Relaxed structures: BAs

Sheets with different numbers of (0001) layers were taken from layered BAs, stacked as in the bulk. Each sheet stands free in vacuum, and its atoms and in-plane lattice relaxed.

A sheet of BAs (P63/mmc), 4 layers, relaxed in rev-vdW-DF2 (Quantum ESPRESSO) (doubtful):
8
Lattice="3.3916 0 0 -1.6958 2.9372 0 0 0 23.9904" pbc="T T F"
B 0 0 6.395
As 1.696 0.979 6.389
B 0 0 10.121
As 0 1.958 10.129
B 0 0 13.869
As 1.696 0.979 13.861
B 0 0 17.595
As 0 1.958 17.601
